Relaxed structures: Ca2NiH4

In Ca2NiH4, one Ca atom in 8 was replaced by Li, Cd or Pb. All runs used one cell of 28 atoms, in which the atoms and the lattice relaxed.

Li substituting for Ca in Ca2NiH4 (Cmmm), 1 in 8, relaxed in PBEsol:
28
Lattice="0.0023 6.795 0 6.979 0.0022 0.0324 -3.4586 -3.3986 -6.9121" pbc="T T T"
H 1.932 -3.378 -6.869
H 1.62 -0.018 -6.871
H -1.521 0.036 -6.815
H -1.905 3.361 -6.817
Li -1.72 1.698 -5.294
Ca -1.721 -1.699 -5.199
Ca 1.768 -1.698 -5.184
Ca 1.769 1.699 -5.188
H 3.493 -0.025 -4.985
H 0.044 3.423 -5.001
H -1.519 3.482 -3.469
H 5.042 -0.083 -3.439
H 1.915 0.011 -3.421
Ni 3.482 -0.02 -3.424
Ni 0.04 3.419 -3.44
H 1.608 3.388 -3.423
H 3.495 0.034 -1.854
H 0.013 3.365 -1.87
Ca 5.243 1.7 -1.796
Ca 1.753 1.699 -1.658
Ca 5.244 5.098 -1.68
Ca 1.754 5.097 -1.615
Ni 6.962 0.001 0.024
H -0.003 1.575 -0.022
H 3.493 1.824 -0.005
Ni 3.507 3.4 0.008
H 3.531 4.969 -0.049
H 6.941 5.227 -0.033

Cd substituting for Ca in Ca2NiH4 (Cmmm), 1 in 8, relaxed in PBEsol:
28
Lattice="0.0479 6.8511 0.0002 6.9432 0.049 0.0322 -3.4632 -3.45 -6.9689" pbc="T T T"
H 3.478 -1.838 -6.923
H 0.035 -1.563 -6.939
H 1.599 -0.014 -6.872
H 1.96 3.464 -6.87
Ca -1.723 -1.725 -5.284
Ca 1.748 -1.701 -5.202
Ca 1.772 1.725 -5.239
H 3.438 -0.106 -5.027
Cd -1.7 1.701 -5.043
H 0.105 3.556 -5.043
Ni 3.471 0.008 -3.468
Ni 0.057 3.442 -3.484
H 1.635 3.418 -3.451
H 5.001 -0.278 -3.415
H 1.892 0.032 -3.45
H -1.474 3.728 -3.445
H 3.487 0.134 -1.895
H 0.027 3.316 -1.911
Ca 5.228 1.75 -1.772
Ca 1.756 1.725 -1.707
Ca 5.251 5.175 -1.66
Ca 1.779 5.151 -1.623
H -0.005 5.277 -0.164
H 1.569 0.031 -0.068
H 1.927 3.419 -0.066
H 3.55 5.024 -0.147
Ni 3.492 3.463 0.013
Ni 0.052 6.838 -0.003

Pb substituting for Ca in Ca2NiH4 (Cmmm), 1 in 8, relaxed in PBEsol:
28
Lattice="0.0967 6.9703 0.0004 6.9103 0.0994 0.0321 -3.4709 -3.5349 -7.0437" pbc="T T T"
H 3.436 -1.853 -6.966
H 0.035 -1.583 -6.982
H 1.589 -0.031 -6.862
H 1.978 3.566 -6.86
Ca -1.727 -1.767 -5.381
Ca 1.777 1.767 -5.332
Ca 1.728 -1.718 -5.187
H 3.409 -0.218 -5.027
Pb -1.68 1.718 -4.99
H 0.141 3.753 -5.042
H 4.998 -0.226 -3.462
Ni 3.467 0.02 -3.491
H 1.899 0.187 -3.514
H 1.638 3.347 -3.515
Ni 0.069 3.515 -3.506
H -1.462 3.761 -3.492
H 3.474 0.093 -1.913
H 0.047 3.442 -1.929
Ca 1.76 1.767 -1.771
Ca 5.215 1.817 -1.672
Ca 5.263 5.302 -1.719
Ca 1.808 5.253 -1.648
H 1.548 0.083 -0.213
H 1.957 3.452 -0.211
H 3.585 5.076 -0.221
H 0.018 5.429 -0.238
Ni 0.005 0.005 -0.001
Ni 3.498 3.53 0.015
